Crystal record: Ti2Sn2SSe7 (Cm)

The starting structure is that of SnSe2 (P-3m1), with 1/8 of the Se replaced by S and 1/2 of the Sn replaced by Ti in one ordered arrangement.

Our DFT code relaxed the cell in r2SCAN+D3(BJ), with our DFT code's soft PAW datasets, plane waves to 500 eV, Gaussian smearing of 0.1 eV. That geometry also served for the hybrid HSE06+D3(BJ) (our DFT code). A copy was also relaxed with rVV10 (our DFT code).

Computing times, on virtual CPUs of a shared AMD EPYC server
Method | k-points | One run
r2SCAN+D3(BJ) (our DFT code) | 5×5×5 | 2.6 min on 1 CPU
r2SCAN+D3(BJ) (VASP) | 5×5×5 | not given
rVV10 (our DFT code) | 5×5×5 | 2.2 min on 1 CPU
r2SCAN-L (VASP) | 5×5×5 | not given
r2SCAN (our DFT code) | 5×5×5 | 1.8 min on 1 CPU
HISS (our DFT code) | 5×5×5 | 3.5 min on 8 CPUs
HSE06+D3(BJ) (our DFT code) | 5×5×5 | 4.8 min on 8 CPUs
One run is the wall time to compute the 12-atom cell from scratch, at fixed geometry with those k-points, plus any analysis of its bands, orbitals and charges, which differs between methods.

The formation energy's elemental references include the S8 molecule. HSE06+D3(BJ) tends to make a metal's bands too wide and its moments too large, so a GGA is often nearer to measurement. The density of states is a broadened average over interpolated bands, and can be 20% or more from the value at the Fermi level itself.

Method | Formation energy (eV/atom) | Volume per atom (Å³) | Density of states within 0.4 eV of E_F (states/eV per atom)
r2SCAN+D3(BJ) | −0.833 | 23.87 | 0.26
HSE06+D3(BJ) | n/a | n/a | 0.16
rVV10 | −0.675 | 24.72 | 0.40

It has no band gap in r2SCAN+D3(BJ), and the states at the Fermi level are mainly Se p. It has none in HISS or HSE06+D3(BJ) either.

{"space_group": "Cm (No. 8)", "abc_angstrom": [11.98, 7.319, 6.533], "angles": [90, 90.94, 90], "sites": [["S", "2a", 0.8635, 0, 0.1565], ["Ti", "4b", 0.2556, 0.2561, 0.0022], ["Se", "4b", 0.1213, 0.2474, 0.3112], ["Se", "2a", 0.3768, 0, 0.1566], ["Se", "2a", 0.1272, 0, 0.8486], ["Se", "4b", 0.3795, 0.2533, 0.6814], ["Se", "2a", 0.6249, 0, 0.8447], ["Sn", "2a", 0.7463, 0, 0.4985], ["Sn", "2a", 0.2484, 0, 0.5054]]}